Relaxed structures: CaZnSi2N4

In CaZnSi2N4, a fraction x of the Si atoms was replaced by Ge. Every composition used one cell of 8 atoms with 2 of these sites, and the atoms and the lattice relaxed.

CaZnSi2N4 (I-4), relaxed in PBEsol (VASP):
{"group": "I-4", "cell": {"a": 4.844, "c": 7.635}, "sites": [["Ca", "2a", 0, 0, 0], ["N", "8g", 0.1706, 0.2339, 0.3645], ["Si", "2b", 0, 0, 0.5], ["Si", "2c", 0, 0.5, 0.25], ["Zn", "2d", 0, 0.5, 0.75]]}

CaZnSi2N4 (I-4), relaxed in N12 (VASP):
{"group": "I-4", "cell": {"a": 4.815, "c": 7.568}, "sites": [["Ca", "2a", 0, 0, 0], ["N", "8g", 0.1668, 0.2354, 0.3655], ["Si", "2b", 0, 0, 0.5], ["Si", "2c", 0, 0.5, 0.25], ["Zn", "2d", 0, 0.5, 0.75]]}

CaZnSi2N4 (I-4), relaxed in WC (GPAW):
{"group": "I-4", "cell": {"a": 4.848, "c": 7.653}, "sites": [["Ca", "2a", 0, 0, 0], ["N", "8g", 0.1716, 0.2336, 0.3644], ["Si", "2b", 0, 0, 0.5], ["Si", "2c", 0, 0.5, 0.25], ["Zn", "2d", 0, 0.5, 0.75]]}

CaZnSi2N4 (I-4), relaxed in PBE0 (VASP):
{"group": "I-4", "cell": {"a": 4.847, "c": 7.64}, "sites": [["Ca", "2a", 0, 0, 0], ["N", "8g", 0.1668, 0.2349, 0.3652], ["Si", "2b", 0, 0, 0.5], ["Si", "2c", 0, 0.5, 0.25], ["Zn", "2d", 0, 0.5, 0.75]]}

CaZnSi2N4 (I-4), relaxed in HSE06 (VASP):
{"group": "I-4", "cell": {"a": 4.848, "c": 7.646}, "sites": [["Ca", "2a", 0, 0, 0], ["N", "8g", 0.1667, 0.235, 0.3652], ["Si", "2b", 0, 0, 0.5], ["Si", "2c", 0, 0.5, 0.25], ["Zn", "2d", 0, 0.5, 0.75]]}

CaZnSi2N4 (I-4), relaxed in LDA (SIESTA):
{"group": "I-4", "cell": {"a": 4.825, "c": 7.484}, "sites": [["Ca", "2a", 0, 0, 0], ["N", "8g", 0.1729, 0.233, 0.3637], ["Si", "2b", 0, 0, 0.5], ["Si", "2c", 0, 0.5, 0.25], ["Zn", "2d", 0, 0.5, 0.75]]}

CaZnSiGeN4 (I-4), relaxed in N12 (VASP):
{"group": "I-4", "cell": {"a": 4.825, "c": 8.019}, "sites": [["Ca", "2a", 0, 0, 0], ["Ge", "2b", 0, 0, 0.5], ["N", "8g", 0.1783, 0.2447, 0.3607], ["Si", "2c", 0, 0.5, 0.25], ["Zn", "2d", 0, 0.5, 0.75]]}

CaZnSiGeN4 (I-4), relaxed in WC (GPAW):
{"group": "I-4", "cell": {"a": 4.858, "c": 8.083}, "sites": [["Ca", "2a", 0, 0, 0], ["Ge", "2b", 0, 0, 0.5], ["N", "8g", 0.1832, 0.2429, 0.3594], ["Si", "2c", 0, 0.5, 0.25], ["Zn", "2d", 0, 0.5, 0.75]]}

CaZnSiGeN4 (I-4), relaxed in r2SCAN (GPAW):
{"group": "I-4", "cell": {"a": 4.873, "c": 8.031}, "sites": [["Ca", "2a", 0, 0, 0], ["Ge", "2b", 0, 0, 0.5], ["N", "8g", 0.1801, 0.2425, 0.3594], ["Si", "2c", 0, 0.5, 0.25], ["Zn", "2d", 0, 0.5, 0.75]]}

CaZnSiGeN4 (I-4), relaxed in PBE0 (VASP):
{"group": "I-4", "cell": {"a": 4.862, "c": 8.042}, "sites": [["Ca", "2a", 0, 0, 0], ["Ge", "2b", 0, 0, 0.5], ["N", "8g", 0.1775, 0.2436, 0.3605], ["Si", "2c", 0, 0.5, 0.25], ["Zn", "2d", 0, 0.5, 0.75]]}

CaZnSiGeN4 (I-4), relaxed in LDA (SIESTA):
{"group": "I-4", "cell": {"a": 4.827, "c": 7.965}, "sites": [["Ca", "2a", 0, 0, 0], ["Ge", "2b", 0, 0, 0.5], ["N", "8g", 0.185, 0.2425, 0.3587], ["Si", "2c", 0, 0.5, 0.25], ["Zn", "2d", 0, 0.5, 0.75]]}

CaZnGe2N4 (I-4), relaxed in r2SCAN (GPAW):
{"group": "I-4", "cell": {"a": 4.979, "c": 8.044}, "sites": [["Ca", "2a", 0, 0, 0], ["Ge", "2b", 0, 0, 0.5], ["Ge", "2c", 0, 0.5, 0.25], ["N", "8g", 0.1931, 0.2305, 0.3634], ["Zn", "2d", 0, 0.5, 0.75]]}

CaZnGe2N4 (I-4), relaxed in HSE06 (VASP):
{"group": "I-4", "cell": {"a": 4.953, "c": 8.131}, "sites": [["Ca", "2a", 0, 0, 0], ["Ge", "2b", 0, 0, 0.5], ["Ge", "2c", 0, 0.5, 0.25], ["N", "8g", 0.1898, 0.2325, 0.3648], ["Zn", "2d", 0, 0.5, 0.75]]}
